Relaxed structures: Ga3AlB2N6

In Ga3AlB2N6, every Ga atom was replaced by As or In. Each began in the structure of Ga3AlB2N6, and the atoms and the lattice relaxed within its symmetry.

Ga3AlB2N6 (Cm), unstable to distortion according to a learned potential, relaxed in r2SCAN (VASP):
{"group": "Cm", "cell": {"a": 14.381, "b": 2.888, "c": 10.176, "beta": 132.42}, "sites": [["Al", "2a", 0.0558, 0, 0.1776], ["B", "2a", 0.0719, 0.5, 0.7364], ["B", "2a", 0.215, 0, 0.7141], ["Ga", "2a", 0.0007, 0.5, 0.3919], ["Ga", "2a", 0.2497, 0.5, 0.227], ["Ga", "2a", 0.422, 0.5, 0.7878], ["N", "2a", 0.0373, 0, 0.7566], ["N", "2a", 0.0437, 0, 0.3355], ["N", "2a", 0.0765, 0.5, 0.095], ["N", "2a", 0.1534, 0.5, 0.6958], ["N", "2a", 0.3261, 0, 0.7486], ["N", "2a", 0.3479, 0, 0.3337]]}

Ga3AlB2N6 (Cm), unstable to distortion according to a learned potential, relaxed in PBEsol (VASP):
{"group": "Cm", "cell": {"a": 14.351, "b": 2.882, "c": 10.141, "beta": 132.5}, "sites": [["Al", "2a", 0.4452, 0.5, 0.8244], ["B", "2a", 0.286, 0.5, 0.2863], ["B", "2a", 0.4297, 0, 0.2648], ["Ga", "2a", 0.0766, 0, 0.2087], ["Ga", "2a", 0.25, 0, 0.7732], ["Ga", "2a", 0.4979, 0, 0.6062], ["N", "2a", 0.1517, 0.5, 0.6665], ["N", "2a", 0.1734, 0.5, 0.2493], ["N", "2a", 0.347, 0, 0.3044], ["N", "2a", 0.4243, 0, 0.9094], ["N", "2a", 0.4542, 0.5, 0.6622], ["N", "2a", 0.4638, 0.5, 0.2447]]}

Ga3AlB2N6 (Cm), unstable to distortion according to a learned potential, relaxed in LDA (SIESTA):
{"group": "Cm", "cell": {"a": 14.352, "b": 2.869, "c": 9.988, "beta": 133.35}, "sites": [["Al", "2a", 0.0505, 0, 0.1711], ["B", "2a", 0.0755, 0.5, 0.74], ["B", "2a", 0.2163, 0, 0.7127], ["Ga", "2a", 0.2495, 0.5, 0.2307], ["Ga", "2a", 0.4257, 0.5, 0.7893], ["Ga", "2a", 0.4988, 0, 0.3938], ["N", "2a", 0.0349, 0, 0.3272], ["N", "2a", 0.0423, 0, 0.7608], ["N", "2a", 0.0736, 0.5, 0.0886], ["N", "2a", 0.1569, 0.5, 0.6975], ["N", "2a", 0.3264, 0, 0.742], ["N", "2a", 0.3495, 0, 0.3461]]}

In3AlB2N6 (Cm), relaxed in r2SCAN (VASP):
{"group": "Cm", "cell": {"a": 13.361, "b": 2.898, "c": 8.704, "beta": 124.64}, "sites": [["Al", "2a", 0.0328, 0, 0.9548], ["B", "2a", 0.2486, 0.5, 0.2616], ["B", "2a", 0.3648, 0, 0.1918], ["In", "2a", 0.0014, 0.5, 0.6394], ["In", "2a", 0.0894, 0, 0.3389], ["In", "2a", 0.2562, 0, 0.7798], ["N", "2a", 0.1223, 0.5, 0.1694], ["N", "2a", 0.1229, 0, 0.846], ["N", "2a", 0.131, 0.5, 0.5477], ["N", "2a", 0.3146, 0, 0.3048], ["N", "2a", 0.3908, 0.5, 0.1483], ["N", "2a", 0.4252, 0, 0.8175]]}

In3AlB2N6 (Cm), relaxed in PBEsol (VASP):
{"group": "Cm", "cell": {"a": 13.326, "b": 2.883, "c": 8.688, "beta": 124.29}, "sites": [["Al", "2a", 0.0332, 0, 0.9596], ["B", "2a", 0.2488, 0.5, 0.2587], ["B", "2a", 0.3648, 0, 0.1874], ["In", "2a", 0.0012, 0.5, 0.6413], ["In", "2a", 0.0889, 0, 0.3405], ["In", "2a", 0.2567, 0, 0.7812], ["N", "2a", 0.122, 0.5, 0.1708], ["N", "2a", 0.1247, 0, 0.8499], ["N", "2a", 0.13, 0.5, 0.5496], ["N", "2a", 0.3128, 0, 0.2983], ["N", "2a", 0.3916, 0.5, 0.1449], ["N", "2a", 0.4253, 0, 0.8176]]}

In3AlB2N6 (Cm), relaxed in LDA (SIESTA):
{"group": "Cm", "cell": {"a": 13.273, "b": 2.871, "c": 8.63, "beta": 124.78}, "sites": [["Al", "2a", 0.4659, 0.5, 0.0398], ["B", "2a", 0.1378, 0.5, 0.8169], ["B", "2a", 0.25, 0, 0.7388], ["In", "2a", 0.2419, 0.5, 0.2169], ["In", "2a", 0.412, 0.5, 0.6601], ["In", "2a", 0.4991, 0, 0.3598], ["N", "2a", 0.0739, 0.5, 0.1829], ["N", "2a", 0.1107, 0, 0.8593], ["N", "2a", 0.1862, 0.5, 0.7002], ["N", "2a", 0.3708, 0, 0.45], ["N", "2a", 0.3737, 0.5, 0.1474], ["N", "2a", 0.3781, 0, 0.828]]}

As3AlB2N6 (Cm), held on the lattice of Ga3AlB2N6, relaxed in r2SCAN (VASP):
{"group": "Cm", "cell": {"a": 14.379, "b": 2.888, "c": 10.176, "beta": 132.41}, "sites": [["Al", "2a", 0.1758, 0, 0.2005], ["As", "2a", 0.1056, 0.5, 0.4067], ["As", "2a", 0.3343, 0.5, 0.1371], ["As", "2a", 0.3447, 0.5, 0.8535], ["B", "2a", 0.1158, 0, 0.7311], ["B", "2a", 0.462, 0, 0.727], ["N", "2a", 0.0629, 0.5, 0.7225], ["N", "2a", 0.1042, 0, 0.2894], ["N", "2a", 0.2176, 0.5, 0.1569], ["N", "2a", 0.2289, 0, 0.7556], ["N", "2a", 0.4156, 0.5, 0.7308], ["N", "2a", 0.4326, 0, 0.2888]]}

As3AlB2N6 (Cm), held on the lattice of Ga3AlB2N6, relaxed in PBEsol (VASP):
{"group": "Cm", "cell": {"a": 14.351, "b": 2.882, "c": 10.14, "beta": 132.5}, "sites": [["Al", "2a", 0.3268, 0.5, 0.8048], ["As", "2a", 0.1538, 0, 0.144], ["As", "2a", 0.1642, 0, 0.8634], ["As", "2a", 0.3921, 0, 0.5894], ["B", "2a", 0.0374, 0.5, 0.2709], ["B", "2a", 0.3843, 0.5, 0.2678], ["N", "2a", 0.0666, 0.5, 0.7061], ["N", "2a", 0.0835, 0, 0.2675], ["N", "2a", 0.2719, 0.5, 0.2457], ["N", "2a", 0.2864, 0, 0.8527], ["N", "2a", 0.3966, 0.5, 0.7119], ["N", "2a", 0.4365, 0, 0.2758]]}

As3AlB2N6 (Cm), held on the lattice of Ga3AlB2N6, relaxed in LDA (SIESTA):
{"group": "Cm", "cell": {"a": 14.352, "b": 2.869, "c": 9.991, "beta": 133.33}, "sites": [["Al", "2a", 0.1759, 0, 0.1958], ["As", "2a", 0.1145, 0.5, 0.4135], ["As", "2a", 0.3409, 0.5, 0.1432], ["As", "2a", 0.3451, 0.5, 0.8581], ["B", "2a", 0.1119, 0, 0.7291], ["B", "2a", 0.4601, 0, 0.7272], ["N", "2a", 0.0611, 0.5, 0.7225], ["N", "2a", 0.0975, 0, 0.2758], ["N", "2a", 0.2152, 0.5, 0.1475], ["N", "2a", 0.2233, 0, 0.7485], ["N", "2a", 0.4143, 0.5, 0.7299], ["N", "2a", 0.4401, 0, 0.3089]]}
